Relaxed structures: W2Mo3S4Se6

One point defect at a time was put into W2Mo3S4Se6: S vacancy (site 1 of 4); S-on-Se antisite (site 6 of 6); Se-on-W antisite (next to 2 S and 4 Se). The perfect cell has 30 atoms. Its lattice was held, and the atoms relaxed.

A neutral S vacancy (site 1 of 4) in W2Mo3S4Se6 (Cm), 30-atom cell, relaxed in r2SCAN+D3(BJ):
29
Lattice="0 -6.4991 0 6.4791 -1.6248 0.0413 1.9452 1.6248 13.9194" pbc="T T T"
S 1.707 -4.875 0.696
S 1.682 -1.622 0.719
S 5.109 -3.252 1.18
Mo 0.287 -3.287 1.76
Mo 0.28 0.039 1.759
Se 2.173 -6.507 3.392
Se 2.176 -3.242 3.401
Se 5.351 -4.907 3.879
Se 5.348 -1.593 3.879
Mo 0.663 -4.876 4.583
Mo 0.649 -1.624 4.598
Se 2.577 -4.876 6.259
Se 2.576 -1.623 6.254
S 5.895 -6.501 6.708
S 5.883 -3.248 6.713
W 7.501 -4.871 7.448
W 7.501 -1.628 7.455
Se 2.905 -3.249 9.095
Se 2.908 0 9.101
Se 6.09 -4.874 9.55
Se 6.09 -1.625 9.565
Mo 7.864 -6.495 10.314
Mo 7.864 -3.253 10.315
S 3.179 -4.853 11.899
S 3.18 -1.646 11.899
Se 6.497 -3.279 12.484
Se 6.498 0.029 12.484
W 1.861 -3.249 13.095
W 1.83 -0.001 13.059

A neutral S vacancy (site 1 of 4) in W2Mo3S4Se6 (Cm), 30-atom cell, relaxed in rVV10:
29
Lattice="0 -6.6038 0 6.5169 -1.651 0.0542 1.983 1.651 14.1396" pbc="T T T"
S 1.735 -4.954 0.705
S 1.709 -1.649 0.726
S 5.129 -3.304 1.213
Mo 0.294 -3.34 1.783
Mo 0.288 0.039 1.783
Se 2.216 -6.611 3.443
Se 2.218 -3.294 3.452
Se 5.371 -4.987 3.948
Se 5.368 -1.618 3.949
Mo 0.677 -4.955 4.654
Mo 0.664 -1.65 4.671
Se 2.628 -4.954 6.357
Se 2.628 -1.649 6.354
S 5.93 -6.606 6.824
S 5.917 -3.3 6.83
W 7.556 -4.95 7.577
W 7.556 -1.654 7.585
Se 2.957 -3.301 9.24
Se 2.96 0 9.245
Se 6.119 -4.953 9.716
Se 6.119 -1.651 9.732
Mo 7.926 -6.601 10.493
Mo 7.926 -3.305 10.494
S 3.229 -4.932 12.088
S 3.231 -1.672 12.088
Se 6.532 -3.333 12.7
Se 6.533 0.031 12.701
W 1.895 -3.3 13.306
W 1.865 -0.001 13.267

A neutral S-on-Se antisite (site 6 of 6) in W2Mo3S4Se6 (Cm), 30-atom cell, relaxed in r2SCAN+D3(BJ):
30
Lattice="0 -6.4991 0 6.4791 -1.6248 0.0413 1.9452 1.6248 13.9194" pbc="T T T"
S 1.627 -4.874 0.679
S 1.629 -1.625 0.676
S 5.053 -6.506 1.172
S 5.052 -3.243 1.173
Mo 6.709 -4.873 1.834
Mo 6.715 -1.626 1.84
Se 2.171 -6.499 3.416
Se 2.167 -3.249 3.411
Se 5.361 -4.874 3.97
Se 5.362 -1.625 3.972
Mo 0.676 -4.874 4.629
Mo 0.676 -1.625 4.63
Se 2.613 -4.874 6.266
Se 2.613 -1.625 6.268
S 5.919 -6.499 6.741
S 5.92 -3.25 6.743
W 1.058 -3.251 7.421
W 1.057 0.002 7.42
Se 2.942 -3.251 9.103
Se 2.941 0.001 9.102
Se 6.11 -4.881 9.547
Se 6.11 -1.618 9.548
Mo 7.888 -6.499 10.312
Mo 7.879 -3.249 10.292
S 3.184 -4.876 11.9
S 3.147 -1.623 11.904
Se 6.442 -3.249 12.377
S 6.603 0 12.357
W 8.256 -4.89 13.058
W 8.254 -1.609 13.059

A neutral S-on-Se antisite (site 6 of 6) in W2Mo3S4Se6 (Cm), 30-atom cell, relaxed in rVV10:
30
Lattice="0 -6.6038 0 6.5169 -1.651 0.0542 1.983 1.651 14.1396" pbc="T T T"
S 1.651 -4.952 0.688
S 1.654 -1.652 0.684
S 5.071 -6.611 1.203
S 5.07 -3.295 1.203
Mo 6.75 -4.952 1.872
Mo 6.757 -1.652 1.877
Se 2.212 -6.604 3.465
Se 2.208 -3.301 3.46
Se 5.381 -4.953 4.045
Se 5.382 -1.651 4.047
Mo 0.69 -4.953 4.702
Mo 0.69 -1.651 4.703
Se 2.665 -4.953 6.365
Se 2.665 -1.651 6.367
S 5.955 -6.604 6.859
S 5.956 -3.302 6.862
W 1.077 -3.303 7.538
W 1.076 0.002 7.538
Se 2.996 -3.303 9.248
Se 2.995 0.001 9.247
Se 6.141 -4.96 9.714
Se 6.14 -1.644 9.714
Mo 7.952 -6.604 10.491
Mo 7.942 -3.302 10.47
S 3.238 -4.955 12.089
S 3.198 -1.649 12.094
Se 6.476 -3.302 12.589
S 6.649 0 12.567
W 8.327 -4.97 13.277
W 8.326 -1.634 13.278

A neutral Se-on-W antisite (next to 2 S and 4 Se) in W2Mo3S4Se6 (Cm), 30-atom cell, relaxed in r2SCAN+D3(BJ):
30
Lattice="0 -6.4991 0 6.4791 -1.6248 0.0413 1.9452 1.6248 13.9194" pbc="T T T"
S 1.64 -4.855 0.678
S 1.636 -1.594 0.67
S 5.052 -6.476 1.204
S 5.054 -3.223 1.194
Mo 6.722 -4.851 1.81
Mo 6.719 -1.598 1.834
Se 2.208 -3.235 3.322
Se 2.177 -6.472 3.388
Se 5.344 -4.87 3.9
Se 5.386 -1.59 3.966
Mo 0.675 -1.652 4.513
Mo 0.703 -4.81 4.567
Se 2.637 -1.656 6.099
Se 2.692 -4.786 6.151
S 5.845 -3.334 6.575
S 6.027 -6.49 6.659
W 1.069 -3.263 7.286
Se 7.55 -2.247 7.802
Se 2.91 -3.243 9.074
Se 2.981 0.081 9.257
Se 6.128 -4.871 9.486
Se 6.07 -1.549 9.724
Mo 7.876 -6.448 10.399
Mo 7.874 -3.231 10.35
S 3.144 -1.611 11.935
S 3.158 -4.837 11.963
Se 6.426 -3.236 12.413
Se 6.418 0.036 12.449
W 8.246 -4.85 13.104
W 8.245 -1.6 13.088

A neutral Se-on-W antisite (next to 2 S and 4 Se) in W2Mo3S4Se6 (Cm), 30-atom cell, relaxed in rVV10:
30
Lattice="0 -6.6038 0 6.5169 -1.651 0.0542 1.983 1.651 14.1396" pbc="T T T"
S 1.667 -4.932 0.688
S 1.662 -1.618 0.679
S 5.071 -6.579 1.236
S 5.073 -3.274 1.225
Mo 6.765 -4.927 1.848
Mo 6.762 -1.623 1.87
Se 2.218 -6.578 3.434
Se 2.251 -3.288 3.368
Se 5.361 -4.948 3.972
Se 5.404 -1.619 4.035
Mo 0.715 -4.889 4.635
Mo 0.688 -1.68 4.58
Se 2.703 -1.694 6.185
Se 2.736 -4.881 6.251
S 5.87 -3.396 6.681
S 6.054 -6.591 6.77
W 1.083 -3.318 7.389
Se 7.617 -2.29 7.947
Se 2.96 -3.292 9.215
Se 3.048 0.087 9.416
Se 6.163 -4.944 9.651
Se 6.095 -1.569 9.906
Mo 7.94 -3.277 10.536
Mo 7.941 -6.547 10.583
S 3.197 -1.636 12.128
S 3.212 -4.911 12.154
Se 6.46 -3.286 12.629
Se 6.452 0.041 12.665
W 8.319 -4.927 13.327
W 8.317 -1.623 13.31
